Relaxed structures: GaBP2

In GaBP2, one B atom in 8 (site 2 of 2) was replaced by Si or Zn. All runs used one cell of 32 atoms, in which the atoms and the lattice relaxed.

GaBP2 (P3m1), relaxed in r2SCAN (VASP):
{"group": "P3m1", "cell": {"a": 3.509, "c": 11.837}, "sites": [["B", "1a", 0, 0, 0.2393], ["B", "1c", "2/3", "1/3", 0.0168], ["Ga", "1a", 0, 0, 0.7659], ["Ga", "1c", "2/3", "1/3", 0.4886], ["P", "1a", 0, 0, 0.4062], ["P", "1a", 0, 0, 0.964], ["P", "1c", "2/3", "1/3", 0.1854], ["P", "1c", "2/3", "1/3", 0.6839]]}

Si substituting for B (site 2 of 2) in GaBP2 (P3m1), 1 in 8, relaxed in r2SCAN (VASP):
{"group": "P3m1", "cell": {"a": 7.11, "c": 11.834}, "sites": [["B", "1c", "2/3", "1/3", 0.2369], ["B", "3d", 0.0047, 0.5024, 0.0177], ["B", "3d", 0.1686, 0.3372, 0.2413], ["Ga", "1a", 0, 0, 0.4896], ["Ga", "1c", "2/3", "1/3", 0.7683], ["Ga", "3d", 0.1695, 0.3389, 0.7617], ["Ga", "3d", 0.5011, 0.0021, 0.4871], ["P", "1a", 0, 0, 0.1977], ["P", "1a", 0, 0, 0.6881], ["P", "1c", "2/3", "1/3", 0.4046], ["P", "1c", "2/3", "1/3", 0.9664], ["P", "3d", 0.0019, 0.501, 0.186], ["P", "3d", 0.167, 0.3341, 0.4088], ["P", "3d", 0.1808, 0.3616, 0.9607], ["P", "3d", 0.5021, 0.0042, 0.6829], ["Si", "1a", 0, 0, 0.0099]]}

Si substituting for B (site 2 of 2) in GaBP2 (P3m1), 1 in 8, relaxed in PBEsol (VASP):
{"group": "P3m1", "cell": {"a": 7.078, "c": 11.803}, "sites": [["B", "1c", "2/3", "1/3", 0.2355], ["B", "3d", 0.0041, 0.502, 0.0177], ["B", "3d", 0.1684, 0.3369, 0.2404], ["Ga", "1a", 0, 0, 0.4905], ["Ga", "1c", "2/3", "1/3", 0.7699], ["Ga", "3d", 0.1699, 0.3399, 0.7625], ["Ga", "3d", 0.5013, 0.0025, 0.4869], ["P", "1a", 0, 0, 0.1982], ["P", "1a", 0, 0, 0.6889], ["P", "1c", "2/3", "1/3", 0.403], ["P", "1c", "2/3", "1/3", 0.968], ["P", "3d", 0.0018, 0.5009, 0.1862], ["P", "3d", 0.1669, 0.3337, 0.408], ["P", "3d", 0.182, 0.364, 0.9614], ["P", "3d", 0.5026, 0.0051, 0.6825], ["Si", "1a", 0, 0, 0.0093]]}

Zn substituting for B (site 2 of 2) in GaBP2 (P3m1), 1 in 8, relaxed in r2SCAN (VASP):
{"group": "P3m1", "cell": {"a": 7.077, "c": 11.94}, "sites": [["B", "1c", "2/3", "1/3", 0.2355], ["B", "3d", 0.0117, 0.5059, 0.015], ["B", "3d", 0.1657, 0.3313, 0.2433], ["Ga", "1a", 0, 0, 0.4935], ["Ga", "1c", "2/3", "1/3", 0.7687], ["Ga", "3d", 0.171, 0.3419, 0.7659], ["Ga", "3d", 0.5014, 0.0028, 0.4889], ["P", "1a", 0, 0, 0.1978], ["P", "1a", 0, 0, 0.6888], ["P", "1c", "2/3", "1/3", 0.4018], ["P", "1c", "2/3", "1/3", 0.9646], ["P", "3d", 0.0018, 0.5009, 0.1844], ["P", "3d", 0.1671, 0.3343, 0.4086], ["P", "3d", 0.1801, 0.3601, 0.9597], ["P", "3d", 0.5019, 0.0039, 0.6813], ["Zn", "1a", 0, 0, 0.0082]]}

Zn substituting for B (site 2 of 2) in GaBP2 (P3m1), 1 in 8, relaxed in PBEsol (VASP):
{"group": "P3m1", "cell": {"a": 7.037, "c": 11.917}, "sites": [["B", "1c", "2/3", "1/3", 0.2344], ["B", "3d", 0.0105, 0.5052, 0.0151], ["B", "3d", 0.1659, 0.3318, 0.2421], ["Ga", "1a", 0, 0, 0.4936], ["Ga", "1c", "2/3", "1/3", 0.7705], ["Ga", "3d", 0.1712, 0.3424, 0.767], ["Ga", "3d", 0.5015, 0.0031, 0.4889], ["P", "1a", 0, 0, 0.1979], ["P", "1a", 0, 0, 0.6889], ["P", "1c", "2/3", "1/3", 0.4004], ["P", "1c", "2/3", "1/3", 0.9663], ["P", "3d", 0.0019, 0.501, 0.1844], ["P", "3d", 0.1671, 0.3342, 0.4074], ["P", "3d", 0.1802, 0.3605, 0.9607], ["P", "3d", 0.5023, 0.0045, 0.681], ["Zn", "1a", 0, 0, 0.008]]}
